Relaxed structures: Pb4SnS4Te

A uniaxial stress strained Pb4SnS4Te along [100]. Positive strain is tensile. Indices refer to the conventional cell of the ordered crystal (I4mm). The atoms and the rest of the lattice relaxed, so that the only stress is the imposed one.

Pb4SnS4Te (I4mm), relaxed in PBEsol (VASP):
{"group": "I4mm", "cell": {"a": 4.196, "c": 31.444}, "sites": [["Pb", "2a", 0, 0, 0.2188], ["Pb", "2a", 0, 0, 0.4052], ["Pb", "2a", 0, 0, 0.5894], ["Pb", "2a", 0, 0, 0.8109], ["S", "2a", 0, 0, 0.0832], ["S", "2a", 0, 0, 0.3087], ["S", "2a", 0, 0, 0.4963], ["S", "2a", 0, 0, 0.8978], ["Sn", "2a", 0, 0, 0.9999], ["Te", "2a", 0, 0, 0.6898]]}

Pb4SnS4Te (I4mm), -0.5% uniaxial strain along [100], relaxed in r2SCAN (VASP):
{"group": "Imm2", "cell": {"a": 4.229, "b": 4.258, "c": 32.0}, "sites": [["Pb", "2a", 0, 0, 0.1885], ["Pb", "2a", 0, 0, 0.4108], ["Pb", "2a", 0, 0, 0.5944], ["Pb", "2a", 0, 0, 0.7808], ["S", "2a", 0, 0, 0.1035], ["S", "2a", 0, 0, 0.5033], ["S", "2a", 0, 0, 0.691], ["S", "2a", 0, 0, 0.918], ["Sn", "2a", 0, 0, 0.9994], ["Te", "2a", 0, 0, 0.3105]]}

Pb4SnS4Te (I4mm), -0.5% uniaxial strain along [100], relaxed in PBEsol (VASP):
{"group": "Imm2", "cell": {"a": 4.175, "b": 4.205, "c": 31.495}, "sites": [["Pb", "2b", 0, 0.5, 0.1889], ["Pb", "2b", 0, 0.5, 0.4107], ["Pb", "2b", 0, 0.5, 0.5948], ["Pb", "2b", 0, 0.5, 0.7809], ["S", "2b", 0, 0.5, 0.1022], ["S", "2b", 0, 0.5, 0.5037], ["S", "2b", 0, 0.5, 0.691], ["S", "2b", 0, 0.5, 0.917], ["Sn", "2b", 0, 0.5, 0.0002], ["Te", "2b", 0, 0.5, 0.3104]]}

Pb4SnS4Te (I4mm), +0.5% uniaxial strain along [100], relaxed in r2SCAN (VASP):
{"group": "Imm2", "cell": {"a": 4.241, "b": 4.272, "c": 31.905}, "sites": [["Pb", "2a", 0, 0, 0.2188], ["Pb", "2a", 0, 0, 0.4055], ["Pb", "2a", 0, 0, 0.5895], ["Pb", "2a", 0, 0, 0.8113], ["S", "2a", 0, 0, 0.0824], ["S", "2a", 0, 0, 0.3085], ["S", "2a", 0, 0, 0.4967], ["S", "2a", 0, 0, 0.8966], ["Sn", "2a", 0, 0, 0.0008], ["Te", "2a", 0, 0, 0.6899]]}

Pb4SnS4Te (I4mm), +0.5% uniaxial strain along [100], relaxed in PBEsol (VASP):
{"group": "Imm2", "cell": {"a": 4.188, "b": 4.217, "c": 31.392}, "sites": [["Pb", "2b", 0, 0.5, 0.2185], ["Pb", "2b", 0, 0.5, 0.4051], ["Pb", "2b", 0, 0.5, 0.5895], ["Pb", "2b", 0, 0.5, 0.8107], ["S", "2b", 0, 0.5, 0.0835], ["S", "2b", 0, 0.5, 0.3084], ["S", "2b", 0, 0.5, 0.4963], ["S", "2b", 0, 0.5, 0.8978], ["Sn", "2b", 0, 0.5, 0], ["Te", "2b", 0, 0.5, 0.6901]]}

Pb4SnS4Te (I4mm), +1% uniaxial strain along [100], relaxed in r2SCAN (VASP):
{"group": "Imm2", "cell": {"a": 4.233, "b": 4.293, "c": 31.855}, "sites": [["Pb", "2b", 0, 0.5, 0.2185], ["Pb", "2b", 0, 0.5, 0.4055], ["Pb", "2b", 0, 0.5, 0.5896], ["Pb", "2b", 0, 0.5, 0.8112], ["S", "2b", 0, 0.5, 0.0827], ["S", "2b", 0, 0.5, 0.3083], ["S", "2b", 0, 0.5, 0.4967], ["S", "2b", 0, 0.5, 0.8966], ["Sn", "2b", 0, 0.5, 0.0009], ["Te", "2b", 0, 0.5, 0.6901]]}

Pb4SnS4Te (I4mm), +1% uniaxial strain along [100], relaxed in PBEsol (VASP):
{"group": "Imm2", "cell": {"a": 4.179, "b": 4.238, "c": 31.34}, "sites": [["Pb", "2b", 0, 0.5, 0.2182], ["Pb", "2b", 0, 0.5, 0.4051], ["Pb", "2b", 0, 0.5, 0.5896], ["Pb", "2b", 0, 0.5, 0.8106], ["S", "2b", 0, 0.5, 0.0838], ["S", "2b", 0, 0.5, 0.3082], ["S", "2b", 0, 0.5, 0.4963], ["S", "2b", 0, 0.5, 0.8978], ["Sn", "2b", 0, 0.5, 0.0001], ["Te", "2b", 0, 0.5, 0.6903]]}

Pb4SnS4Te (I4mm), +1% uniaxial strain along [100], other dimensions held, relaxed in r2SCAN (VASP):
{"group": "Imm2", "cell": {"a": 4.251, "b": 4.293, "c": 31.967}, "sites": [["Pb", "2a", 0, 0, 0.2187], ["Pb", "2a", 0, 0, 0.4055], ["Pb", "2a", 0, 0, 0.5895], ["Pb", "2a", 0, 0, 0.8114], ["S", "2a", 0, 0, 0.0823], ["S", "2a", 0, 0, 0.3083], ["S", "2a", 0, 0, 0.4967], ["S", "2a", 0, 0, 0.8965], ["Sn", "2a", 0, 0, 0.0009], ["Te", "2a", 0, 0, 0.6901]]}

Pb4SnS4Te (I4mm), +1% uniaxial strain along [100], other dimensions held, relaxed in PBEsol (VASP):
{"group": "Imm2", "cell": {"a": 4.196, "b": 4.238, "c": 31.428}, "sites": [["Pb", "2a", 0, 0, 0.2184], ["Pb", "2a", 0, 0, 0.4051], ["Pb", "2a", 0, 0, 0.5895], ["Pb", "2a", 0, 0, 0.8108], ["S", "2a", 0, 0, 0.0835], ["S", "2a", 0, 0, 0.3082], ["S", "2a", 0, 0, 0.4963], ["S", "2a", 0, 0, 0.8978], ["Sn", "2a", 0, 0, 0.0001], ["Te", "2a", 0, 0, 0.6903]]}
